Crystal record: Cd4PbS3Te2 (Cm)

This crystal was built from Cd4HgS3Te2 (Cm; itself made from CdS by substitution) by replacing Hg by Pb.

Method
The geometry is from r2SCAN (VASP, 450 eV cutoff) under symmetry constraints. Single-point runs followed with the hybrid HSE06 (VASP). Values from PBEsol (VASP) follow a separate relaxation.

Computing times, on virtual CPUs of a shared Intel Xeon server
Method | k-points | One run
r2SCAN (VASP) | 6×6×6 | not given
r2SCAN (GPAW) | 6×6×6 | 20 min on 8 CPUs
PBEsol (VASP) | 6×6×6 | not given
GLLB-SC (GPAW) | 6×6×6 | 5 min on 6 CPUs
SCAN+rVV10 (VASP) | 6×6×6 | not given
HSE06 (VASP) | 3×3×3 | not given
One run is the wall time to compute the 10-atom cell from scratch, at fixed geometry with those k-points, plus any analysis of its bands, orbitals and charges, which differs between methods.

A machine-learned potential finds that this structure, once disturbed, distorts and gains at least 7 meV per atom. Spin-orbit coupling is left out of the properties listed below, though the crystal holds Pb and Te. The formation energy's elemental references include the S8 molecule.

Structure
The crystal is monoclinic (Cm). Its primitive cell in extended XYZ format, in Å:
10
Lattice="0 -4.3525 0 -7.5272 2.1763 0.0266 -2.0176 2.1763 -9.332" pbc="T T T"
S -8.675 2.176 -7.998
S -5.479 0 -5.918
S -6.46 2.176 -2.373
Cd -9.218 0 -9.276
Cd -6.276 2.176 -7.076
Cd -2.877 0 -6.063
Cd -6.796 0 -3.693
Te -1.976 -2.176 -4.535
Te -2.52 0 -0.019
Pb -3.598 -2.176 -1.889

Properties
Property | Method and value
Band gap (eV) | r2SCAN gives 1.53, HSE06 gives 1.90, PBEsol gives 1.16
Formation energy (eV/atom) | r2SCAN gives −0.583, PBEsol gives −0.410
Volume per atom (Å³) | r2SCAN gives 30.60, PBEsol gives 29.73
Harmonic-mean electron mass (m_e) | r2SCAN gives 0.466, PBEsol gives 0.376
Harmonic-mean hole mass (m_e) | PBEsol gives 1.30

In r2SCAN the gap is indirect; the valence edge is mainly Te p and S p.

Stability
At 0 K, the machine-learned potential MACE-MPA-0 finds a vibration that is very soft or unstable.